Relaxed structures: AuInSn

In AuInSn, every Au atom was replaced by Cu, Pd or Ag. Each began in the structure of AuInSn, and the atoms and the lattice relaxed within its symmetry.

AuInSn (P42/mmc), relaxed in optB86b-vdW (VASP):
{"group": "P4_2/mmc", "cell": {"a": 4.689, "c": 6.75}, "sites": [["Au", "2c", 0, 0.5, 0], ["In", "2e", 0, 0, 0.25], ["Sn", "2f", 0.5, 0.5, 0.25]]}

AuInSn (P42/mmc), relaxed in MS-B86bl (VASP):
{"group": "P4_2/mmc", "cell": {"a": 4.657, "c": 6.709}, "sites": [["Au", "2c", 0, 0.5, 0], ["In", "2e", 0, 0, 0.25], ["Sn", "2f", 0.5, 0.5, 0.25]]}

AuInSn (P42/mmc), relaxed in r2SCAN+D3(BJ)+SOC (our DFT code):
{"group": "P4_2/mmc", "cell": {"a": 4.617, "c": 6.696}, "sites": [["Au", "2c", 0, 0.5, 0], ["In", "2e", 0, 0, 0.25], ["Sn", "2f", 0.5, 0.5, 0.25]]}

AuInSn (P42/mmc), relaxed in HSE06 (our DFT code):
{"group": "P4_2/mmc", "cell": {"a": 4.7, "c": 6.655}, "sites": [["Au", "2c", 0, 0.5, 0], ["In", "2e", 0, 0, 0.25], ["Sn", "2f", 0.5, 0.5, 0.25]]}

AuInSn (P42/mmc), relaxed in HISS (our DFT code):
{"group": "P4_2/mmc", "cell": {"a": 4.651, "c": 6.686}, "sites": [["Au", "2c", 0, 0.5, 0], ["In", "2e", 0, 0, 0.25], ["Sn", "2f", 0.5, 0.5, 0.25]]}

CuInSn (P42/mmc), relaxed in optB86b-vdW (VASP):
{"group": "P4_2/mmc", "cell": {"a": 4.503, "c": 6.426}, "sites": [["Cu", "2c", 0, 0.5, 0], ["In", "2e", 0, 0, 0.25], ["Sn", "2f", 0.5, 0.5, 0.25]]}

CuInSn (P42/mmc), relaxed in r2SCAN+D3(BJ)+SOC (our DFT code):
{"group": "P4_2/mmc", "cell": {"a": 4.436, "c": 6.375}, "sites": [["Cu", "2c", 0, 0.5, 0], ["In", "2e", 0, 0, 0.25], ["Sn", "2f", 0.5, 0.5, 0.25]]}

CuInSn (P42/mmc), relaxed in HSE06 (our DFT code):
{"group": "P4_2/mmc", "cell": {"a": 4.558, "c": 6.287}, "sites": [["Cu", "2c", 0, 0.5, 0], ["In", "2e", 0, 0, 0.25], ["Sn", "2f", 0.5, 0.5, 0.25]]}

CuInSn (P42/mmc), relaxed in HISS (our DFT code):
{"group": "P4_2/mmc", "cell": {"a": 4.539, "c": 6.255}, "sites": [["Cu", "2c", 0, 0.5, 0], ["In", "2e", 0, 0, 0.25], ["Sn", "2f", 0.5, 0.5, 0.25]]}

CuInSn (P42/mmc), relaxed in LDA (SIESTA):
{"group": "P4_2/mmc", "cell": {"a": 4.412, "c": 6.311}, "sites": [["Cu", "2c", 0, 0.5, 0], ["In", "2e", 0, 0, 0.25], ["Sn", "2f", 0.5, 0.5, 0.25]]}

PdInSn (P42/mmc), relaxed in PBEsol (our DFT code):
{"group": "P4_2/mmc", "cell": {"a": 4.513, "c": 6.427}, "sites": [["In", "2e", 0, 0, 0.25], ["Pd", "2c", 0, 0.5, 0], ["Sn", "2f", 0.5, 0.5, 0.25]]}

PdInSn (P42/mmc), relaxed in optB86b-vdW (VASP):
{"group": "P4_2/mmc", "cell": {"a": 4.551, "c": 6.481}, "sites": [["In", "2e", 0, 0, 0.25], ["Pd", "2c", 0, 0.5, 0], ["Sn", "2f", 0.5, 0.5, 0.25]]}

PdInSn (P42/mmc), relaxed in r2SCAN+D3(BJ)+SOC (our DFT code):
{"group": "P4_2/mmc", "cell": {"a": 4.507, "c": 6.433}, "sites": [["In", "2e", 0, 0, 0.25], ["Pd", "2c", 0, 0.5, 0], ["Sn", "2f", 0.5, 0.5, 0.25]]}

PdInSn (P42/mmc), relaxed in HSE06 (our DFT code):
{"group": "P4_2/mmc", "cell": {"a": 4.533, "c": 6.479}, "sites": [["In", "2e", 0, 0, 0.25], ["Pd", "2c", 0, 0.5, 0], ["Sn", "2f", 0.5, 0.5, 0.25]]}

PdInSn (P42/mmc), relaxed in HISS (our DFT code):
{"group": "P4_2/mmc", "cell": {"a": 4.514, "c": 6.449}, "sites": [["In", "2e", 0, 0, 0.25], ["Pd", "2c", 0, 0.5, 0], ["Sn", "2f", 0.5, 0.5, 0.25]]}

PdInSn (P42/mmc), relaxed in LDA (SIESTA):
{"group": "P4_2/mmc", "cell": {"a": 4.491, "c": 6.391}, "sites": [["In", "2e", 0, 0, 0.25], ["Pd", "2c", 0, 0.5, 0], ["Sn", "2f", 0.5, 0.5, 0.25]]}

AgInSn (P42/mmc), relaxed in PBEsol (our DFT code):
{"group": "P4_2/mmc", "cell": {"a": 4.66, "c": 6.659}, "sites": [["Ag", "2c", 0, 0.5, 0], ["In", "2e", 0, 0, 0.25], ["Sn", "2f", 0.5, 0.5, 0.25]]}

AgInSn (P42/mmc), relaxed in optB86b-vdW (VASP):
{"group": "P4_2/mmc", "cell": {"a": 4.71, "c": 6.72}, "sites": [["Ag", "2c", 0, 0.5, 0], ["In", "2e", 0, 0, 0.25], ["Sn", "2f", 0.5, 0.5, 0.25]]}

AgInSn (P42/mmc), relaxed in MS-B86bl (VASP):
{"group": "P4_2/mmc", "cell": {"a": 4.706, "c": 6.67}, "sites": [["Ag", "2c", 0, 0.5, 0], ["In", "2e", 0, 0, 0.25], ["Sn", "2f", 0.5, 0.5, 0.25]]}

AgInSn (P42/mmc), relaxed in r2SCAN+D3(BJ)+SOC (our DFT code):
{"group": "P4_2/mmc", "cell": {"a": 4.654, "c": 6.687}, "sites": [["Ag", "2c", 0, 0.5, 0], ["In", "2e", 0, 0, 0.25], ["Sn", "2f", 0.5, 0.5, 0.25]]}

AgInSn (P42/mmc), relaxed in HSE06 (our DFT code):
{"group": "P4_2/mmc", "cell": {"a": 4.786, "c": 6.526}, "sites": [["Ag", "2c", 0, 0.5, 0], ["In", "2e", 0, 0, 0.25], ["Sn", "2f", 0.5, 0.5, 0.25]]}

AgInSn (P42/mmc), relaxed in HISS (our DFT code):
{"group": "P4_2/mmc", "cell": {"a": 4.774, "c": 6.492}, "sites": [["Ag", "2c", 0, 0.5, 0], ["In", "2e", 0, 0, 0.25], ["Sn", "2f", 0.5, 0.5, 0.25]]}

AgInSn (P42/mmc), relaxed in LDA (SIESTA):
{"group": "P4_2/mmc", "cell": {"a": 4.616, "c": 6.603}, "sites": [["Ag", "2c", 0, 0.5, 0], ["In", "2e", 0, 0, 0.25], ["Sn", "2f", 0.5, 0.5, 0.25]]}

CuInSn (P42/mmc), held on the lattice of AuInSn, relaxed in r2SCAN (our DFT code):
{"group": "P4_2/mmc", "cell": {"a": 4.655, "c": 6.759}, "sites": [["Cu", "2c", 0, 0.5, 0], ["In", "2e", 0, 0, 0.25], ["Sn", "2f", 0.5, 0.5, 0.25]]}

CuInSn (P42/mmc), held on the lattice of AuInSn, relaxed in PBEsol (our DFT code):
{"group": "P4_2/mmc", "cell": {"a": 4.634, "c": 6.708}, "sites": [["Cu", "2c", 0, 0.5, 0], ["In", "2e", 0, 0, 0.25], ["Sn", "2f", 0.5, 0.5, 0.25]]}

CuInSn (P42/mmc), held on the lattice of AuInSn, relaxed in optB86b-vdW (VASP):
{"group": "P4_2/mmc", "cell": {"a": 4.689, "c": 6.749}, "sites": [["Cu", "2c", 0, 0.5, 0], ["In", "2e", 0, 0, 0.25], ["Sn", "2f", 0.5, 0.5, 0.25]]}

CuInSn (P42/mmc), held on the lattice of AuInSn, relaxed in r2SCAN+D3(BJ)+SOC (our DFT code):
{"group": "P4_2/mmc", "cell": {"a": 4.617, "c": 6.696}, "sites": [["Cu", "2c", 0, 0.5, 0], ["In", "2e", 0, 0, 0.25], ["Sn", "2f", 0.5, 0.5, 0.25]]}

CuInSn (P42/mmc), held on the lattice of AuInSn, relaxed in HSE06 (our DFT code):
{"group": "P4_2/mmc", "cell": {"a": 4.7, "c": 6.654}, "sites": [["Cu", "2c", 0, 0.5, 0], ["In", "2e", 0, 0, 0.25], ["Sn", "2f", 0.5, 0.5, 0.25]]}

CuInSn (P42/mmc), held on the lattice of AuInSn, relaxed in HISS (our DFT code):
{"group": "P4_2/mmc", "cell": {"a": 4.651, "c": 6.686}, "sites": [["Cu", "2c", 0, 0.5, 0], ["In", "2e", 0, 0, 0.25], ["Sn", "2f", 0.5, 0.5, 0.25]]}

CuInSn (P42/mmc), held on the lattice of AuInSn, relaxed in LDA (SIESTA):
{"group": "P4_2/mmc", "cell": {"a": 4.6, "c": 6.635}, "sites": [["Cu", "2c", 0, 0.5, 0], ["In", "2e", 0, 0, 0.25], ["Sn", "2f", 0.5, 0.5, 0.25]]}
